LuScV3O8 (Cm)

LuScV3O8 was derived from Sc2V3O8 (C2/m) by replacing 50% of the Sc by Lu in an ordered pattern.

Structure relaxed by r2SCAN in the program VASP. Relaxed separately: PBEsol (VASP) and the machine-learned potential SevenNet-0.

Computing times, on virtual CPUs of a shared Intel Xeon server
Method | k-points | One run
r2SCAN (VASP) | 7×7×7 | not given
r2SCAN (GPAW) | 7×7×7 | 35 min on 8 CPUs
PBEsol (VASP) | 7×7×7 | not given
TM (VASP) | 7×7×7 | not given
HSE06 (VASP) | 4×4×4 | not given
SevenNet-0 | n/a | under 1 s on 1 CPU
One run is the wall time to compute the 13-atom cell from scratch, at fixed geometry with those k-points, plus any analysis of its bands, orbitals and charges, which differs between methods.

A machine-learned potential finds that this structure, once disturbed, distorts and gains at least 6 meV per atom. r2SCAN often misses the gap of magnetic compounds like this one. The density of states is a broadened average over interpolated bands, and can be 20% or more from the value at the Fermi level itself. The spins were started parallel, and another order may lie lower. A review of the runs doubts the band gap from r2SCAN (VASP), as a threshold in the analysis may have set a very small gap to zero, or decided whether a gap counts as direct.

The crystal is monoclinic (Cm). Its primitive cell in POSCAR format:
LuScV3O8
1.0
5.3761 -2.9033 0.0309
5.3761 2.9033 0.0309
-1.7664 0 4.6789
O Lu Sc V
8 1 1 3
Direct
0.1032 0.1032 0.419
0.8953 0.8953 0.5777
0.3887 0.3887 0.5652
0.6116 0.6116 0.4176
0.8783 0.3536 0.91
0.1077 0.658 0.0981
0.658 0.1077 0.0981
0.3536 0.8783 0.91
0.2707 0.2707 0.8341
0.7311 0.7311 0.1705
0.9997 0.9997 0.0002
0.733 0.2692 0.4998
0.2692 0.733 0.4998

At 0 K, SevenNet-0 finds it unstable, with imaginary vibration at the zone centre (down to 399i cm⁻¹).

Property | Method and value
Formation energy (eV/atom) | r2SCAN gives −3.158, PBEsol gives −2.886
Spin moment per atom (μB) | r2SCAN gives 0.38, PBEsol gives 0.38
Volume per atom (Å³) | r2SCAN gives 11.26, PBEsol gives 11.01, SevenNet-0 gives 11.75
Density of states within 0.4 eV of E_F (states/eV per atom) | r2SCAN gives 0.27, PBEsol gives 0.49

It has no band gap in r2SCAN, and the states at the Fermi level are mainly V d. PBEsol+DMFT in the program w2dynamics has no result, as it moved more charge than its fixed density allows.